Relaxed structures: HgZnS2

One point defect at a time was put into HgZnS2: S vacancy (next to 3 Hg and 1 Zn); Hg vacancy; O interstitial. The perfect cell has 28 atoms. Its lattice was held, and the atoms relaxed.

A neutral S vacancy (next to 3 Hg and 1 Zn) in HgZnS2 (R3m), 28-atom cell, relaxed in r2SCAN (VASP):
{"group": "R3", "cell": {"a": 10.529, "c": 19.835}, "sites": [["Hg", "3a", 0, 0, 0.8656], ["Hg", "9b", 0.0328, 0.1716, 0.5202], ["Hg", "9b", 0.1523, 0.7402, 0.8548], ["S", "3a", 0, 0, 0.9943], ["S", "9b", 0.0511, 0.237, 0.6562], ["S", "9b", 0.067, 0.2577, 0.1445], ["S", "9b", 0.1425, 0.7143, 0.9881], ["S", "9b", 0.1511, 0.7365, 0.4785], ["Zn", "3a", 0, 0, 0.3297], ["Zn", "9b", 0.0443, 0.2414, 0.0263], ["Zn", "9b", 0.1496, 0.7177, 0.3602]]}

A neutral S vacancy (next to 3 Hg and 1 Zn) in HgZnS2 (R3m), 28-atom cell, relaxed in PBEsol (VASP):
{"group": "R3", "cell": {"a": 10.469, "c": 19.664}, "sites": [["Hg", "3a", 0, 0, 0.2786], ["Hg", "9b", 0.0696, 0.8181, 0.9545], ["Hg", "9b", 0.1723, 0.0332, 0.6219], ["S", "3a", 0, 0, 0.1492], ["S", "9b", 0.0477, 0.8086, 0.8215], ["S", "9b", 0.0695, 0.817, 0.3307], ["S", "9b", 0.141, 0.4087, 0.6649], ["S", "9b", 0.1476, 0.43, 0.1538], ["Zn", "3a", 0, 0, 0.8122], ["Zn", "9b", 0.0509, 0.8159, 0.4493], ["Zn", "9b", 0.1366, 0.4257, 0.7837]]}

A neutral Hg vacancy in HgZnS2 (R3m), 28-atom cell, spin-polarized, relaxed in r2SCAN (VASP):
{"group": "R3", "cell": {"a": 10.529, "c": 19.835}, "sites": [["Hg", "9b", 0.0677, 0.2542, 0.0953], ["Hg", "9b", 0.1356, 0.7234, 0.4302], ["S", "3a", 0, 0, 0.0473], ["S", "3a", 0, 0, 0.5575], ["S", "9b", 0.0484, 0.2402, 0.2252], ["S", "9b", 0.0542, 0.2409, 0.7137], ["S", "9b", 0.1418, 0.7139, 0.5602], ["S", "9b", 0.1663, 0.7052, 0.0463], ["Zn", "3a", 0, 0, 0.9281], ["Zn", "9b", 0.0453, 0.2289, 0.5945], ["Zn", "9b", 0.1435, 0.7138, 0.9297]]}

A neutral Hg vacancy in HgZnS2 (R3m), 28-atom cell, spin-polarized, relaxed in PBEsol (VASP):
{"group": "R3", "cell": {"a": 10.469, "c": 19.664}, "sites": [["Hg", "9b", 0.0565, 0.8014, 0.8083], ["Hg", "9b", 0.1468, 0.4125, 0.1433], ["S", "3a", 0, 0, 0.0153], ["S", "3a", 0, 0, 0.5239], ["S", "9b", 0.0381, 0.8362, 0.191], ["S", "9b", 0.047, 0.8079, 0.6779], ["S", "9b", 0.1415, 0.4262, 0.013], ["S", "9b", 0.1467, 0.426, 0.524], ["Zn", "3a", 0, 0, 0.6438], ["Zn", "9b", 0.0472, 0.8109, 0.3082], ["Zn", "9b", 0.1502, 0.4381, 0.6437]]}

A neutral O interstitial in HgZnS2 (R3m), 28-atom cell, relaxed in r2SCAN (VASP):
29
Lattice="-1.9899 -5.7443 6.6116 5.9696 1.1489 6.6116 -3.9797 4.5954 6.6116" pbc="T T T"
S 0.114 -0.081 2.672
S -1.935 -1.123 5.642
S 1.977 -1.13 5.648
S 0.021 2.339 5.644
Hg -2.058 1.198 6.637
Hg 1.971 1.156 6.738
Hg -1.931 -5.574 6.82
Hg 0.004 -2.334 6.781
O -2.938 -2.863 8.752
S -1.959 1.134 9.162
S 0.182 -2.267 9.274
S 2.049 1.203 9.252
Zn 2.099 -3.455 9.932
Zn 0.029 0.045 9.852
Zn -3.975 0.057 9.873
Zn 4.041 0.055 9.947
Zn 1.973 3.51 9.887
Zn -1.68 -3.557 10.007
Zn -1.931 3.369 9.956
S -0.164 0.214 12.145
S 2.016 -3.477 12.246
S -3.96 0.034 12.192
S 2.014 3.593 12.199
Hg 1.834 -1.057 12.728
Hg -1.985 -1.112 13.33
Hg 0.074 2.494 13.346
S 1.65 -0.905 15.488
S -2.011 -1.132 15.834
S 0.03 2.372 15.848

A neutral O interstitial in HgZnS2 (R3m), 28-atom cell, relaxed in PBEsol (VASP):
29
Lattice="-1.9785 -5.7115 6.5547 5.9355 1.1423 6.5547 -3.957 4.5692 6.5547" pbc="T T T"
S 0.116 -0.079 2.655
S -1.943 -1.13 5.607
S 1.958 -1.12 5.605
S 0.03 2.318 5.624
Hg -2.039 1.18 6.563
Hg 0 -2.321 6.707
Hg 1.99 1.151 6.675
Hg -1.929 -5.559 6.756
O -2.905 -2.856 8.684
S -1.943 1.128 9.074
S 0.184 -2.256 9.188
S 2.04 1.196 9.174
Zn 2.093 -3.426 9.845
Zn 0.038 0.04 9.752
Zn -3.948 0.069 9.778
Zn 1.958 3.488 9.796
Zn -1.649 -3.542 9.943
Zn 4.019 0.057 9.866
Zn -1.914 3.346 9.862
S -0.194 0.222 12.033
S 2.009 -3.436 12.15
S -3.948 0.03 12.089
S 2.003 3.573 12.102
Hg 1.787 -1.032 12.65
Hg -1.993 -1.106 13.21
Hg 0.067 2.472 13.216
S 1.651 -0.904 15.346
S -1.997 -1.119 15.7
S 0.035 2.363 15.705
